Relaxed structures: SiP2O7

In SiP2O7, every P atom was replaced by As or Sb. Each began in the structure of SiP2O7, and the atoms and the lattice relaxed within its symmetry.

SiP2O7 (P63/m), relaxed in PBE (VASP):
{"group": "P6_3/m", "cell": {"a": 4.788, "c": 12.116}, "sites": [["O", "2d", "1/3", "2/3", 0.75], ["O", "12i", 0.0698, 0.7399, 0.5863], ["P", "4f", "1/3", "2/3", 0.62], ["Si", "2b", 0, 0, 0]]}

SiP2O7 (P63/m), relaxed in r2SCAN (VASP):
{"group": "P6_3/m", "cell": {"a": 4.717, "c": 12.006}, "sites": [["O", "2d", "1/3", "2/3", 0.75], ["O", "12i", 0.0652, 0.7348, 0.5861], ["P", "4f", "1/3", "2/3", 0.6202], ["Si", "2b", 0, 0, 0]]}

SiAs2O7 (P63/m), unstable to distortion according to a learned potential, relaxed in PBE (VASP):
{"group": "P6_3/m", "cell": {"a": 4.927, "c": 12.793}, "sites": [["As", "4f", "1/3", "2/3", 0.6144], ["O", "2d", "1/3", "2/3", 0.75], ["O", "12i", 0.0271, 0.7201, 0.5828], ["Si", "2b", 0, 0, 0]]}

SiAs2O7 (P63/m), held on the lattice of SiP2O7, relaxed in PBE (VASP):
{"group": "P6_3/m", "cell": {"a": 4.788, "c": 12.116}, "sites": [["As", "4f", "1/3", "2/3", 0.6109], ["O", "2d", "1/3", "2/3", 0.75], ["O", "12i", 0.0031, 0.7013, 0.5853], ["Si", "2b", 0, 0, 0]]}
